Relaxed structures: CuAl5Se8

In CuAl5Se8, every Al atom was replaced by Ga or In. Each began in the structure of CuAl5Se8, and the atoms and the lattice relaxed within its symmetry.

CuAl5Se8 (F-43m), relaxed in r2SCAN (our DFT code):
{"group": "F-43m", "cell": {"a": 10.542}, "sites": [["Al", "4c", 0.25, 0.25, 0.25], ["Al", "16e", 0.1321, 0.1321, 0.8679], ["Cu", "4b", 0, 0, 0.5], ["Se", "16e", 0.1165, 0.1165, 0.1165], ["Se", "16e", 0.1311, 0.1311, 0.6311]]}

CuAl5Se8 (F-43m), relaxed in PBEsol (our DFT code):
{"group": "F-43m", "cell": {"a": 10.498}, "sites": [["Al", "4c", 0.25, 0.25, 0.25], ["Al", "16e", 0.132, 0.132, 0.868], ["Cu", "4b", 0, 0, 0.5], ["Se", "16e", 0.116, 0.116, 0.116], ["Se", "16e", 0.1304, 0.1304, 0.6304]]}

CuAl5Se8 (F-43m), relaxed in LDA (GPAW):
{"group": "F-43m", "cell": {"a": 10.417}, "sites": [["Al", "4c", 0.25, 0.25, 0.25], ["Al", "16e", 0.1318, 0.1318, 0.8682], ["Cu", "4b", 0, 0, 0.5], ["Se", "16e", 0.116, 0.116, 0.116], ["Se", "16e", 0.1303, 0.1303, 0.6303]]}

CuAl5Se8 (F-43m), relaxed in optB88-vdW (CP2K):
{"group": "F-43m", "cell": {"a": 10.661}, "sites": [["Al", "4c", 0.25, 0.25, 0.25], ["Al", "16e", 0.1323, 0.1323, 0.8677], ["Cu", "4b", 0, 0, 0.5], ["Se", "16e", 0.1162, 0.1162, 0.1162], ["Se", "16e", 0.1317, 0.1317, 0.6317]]}

CuGa5Se8 (F-43m), relaxed in PBEsol (our DFT code):
{"group": "F-43m", "cell": {"a": 10.613}, "sites": [["Cu", "4b", 0, 0, 0.5], ["Ga", "4c", 0.25, 0.25, 0.25], ["Ga", "16e", 0.132, 0.132, 0.868], ["Se", "16e", 0.1161, 0.1161, 0.1161], ["Se", "16e", 0.1297, 0.1297, 0.6297]]}

CuGa5Se8 (F-43m), relaxed in LDA (GPAW):
{"group": "F-43m", "cell": {"a": 10.53}, "sites": [["Cu", "4b", 0, 0, 0.5], ["Ga", "4c", 0.25, 0.25, 0.25], ["Ga", "16e", 0.1319, 0.1319, 0.8681], ["Se", "16e", 0.116, 0.116, 0.116], ["Se", "16e", 0.1294, 0.1294, 0.6294]]}

CuGa5Se8 (F-43m), relaxed in optB88-vdW (CP2K):
{"group": "F-43m", "cell": {"a": 10.858}, "sites": [["Cu", "4b", 0, 0, 0.5], ["Ga", "4c", 0.25, 0.25, 0.25], ["Ga", "16e", 0.132, 0.132, 0.868], ["Se", "16e", 0.1163, 0.1163, 0.1163], ["Se", "16e", 0.1304, 0.1304, 0.6304]]}

CuIn5Se8 (F-43m), relaxed in PBEsol (our DFT code):
{"group": "F-43m", "cell": {"a": 11.197}, "sites": [["Cu", "4b", 0, 0, 0.5], ["In", "4c", 0.25, 0.25, 0.25], ["In", "16e", 0.1319, 0.1319, 0.8681], ["Se", "16e", 0.1152, 0.1152, 0.1152], ["Se", "16e", 0.1258, 0.1258, 0.6258]]}

CuIn5Se8 (F-43m), relaxed in LDA (GPAW):
{"group": "F-43m", "cell": {"a": 11.074}, "sites": [["Cu", "4b", 0, 0, 0.5], ["In", "4c", 0.25, 0.25, 0.25], ["In", "16e", 0.1319, 0.1319, 0.8681], ["Se", "16e", 0.1153, 0.1153, 0.1153], ["Se", "16e", 0.1256, 0.1256, 0.6256]]}

CuIn5Se8 (F-43m), relaxed in optB88-vdW (CP2K):
{"group": "F-43m", "cell": {"a": 11.444}, "sites": [["Cu", "4b", 0, 0, 0.5], ["In", "4c", 0.25, 0.25, 0.25], ["In", "16e", 0.1318, 0.1318, 0.8682], ["Se", "16e", 0.1153, 0.1153, 0.1153], ["Se", "16e", 0.1267, 0.1267, 0.6267]]}

CuGa5Se8 (F-43m), held on the lattice of CuAl5Se8, relaxed in r2SCAN (our DFT code):
{"group": "F-43m", "cell": {"a": 10.543}, "sites": [["Cu", "4b", 0, 0, 0.5], ["Ga", "4c", 0.25, 0.25, 0.25], ["Ga", "16e", 0.1319, 0.1319, 0.8681], ["Se", "16e", 0.1168, 0.1168, 0.1168], ["Se", "16e", 0.1298, 0.1298, 0.6298]]}

CuGa5Se8 (F-43m), held on the lattice of CuAl5Se8, relaxed in PBEsol (our DFT code):
{"group": "F-43m", "cell": {"a": 10.498}, "sites": [["Cu", "4b", 0, 0, 0.5], ["Ga", "4c", 0.25, 0.25, 0.25], ["Ga", "16e", 0.1318, 0.1318, 0.8682], ["Se", "16e", 0.1163, 0.1163, 0.1163], ["Se", "16e", 0.1293, 0.1293, 0.6293]]}

CuGa5Se8 (F-43m), held on the lattice of CuAl5Se8, relaxed in LDA (GPAW):
{"group": "F-43m", "cell": {"a": 10.417}, "sites": [["Cu", "4b", 0, 0, 0.5], ["Ga", "4c", 0.25, 0.25, 0.25], ["Ga", "16e", 0.1317, 0.1317, 0.8683], ["Se", "16e", 0.1161, 0.1161, 0.1161], ["Se", "16e", 0.129, 0.129, 0.629]]}

CuGa5Se8 (F-43m), held on the lattice of CuAl5Se8, relaxed in optB88-vdW (CP2K):
{"group": "F-43m", "cell": {"a": 10.662}, "sites": [["Cu", "4b", 0, 0, 0.5], ["Ga", "4c", 0.25, 0.25, 0.25], ["Ga", "16e", 0.1319, 0.1319, 0.8681], ["Se", "16e", 0.1166, 0.1166, 0.1166], ["Se", "16e", 0.1297, 0.1297, 0.6297]]}
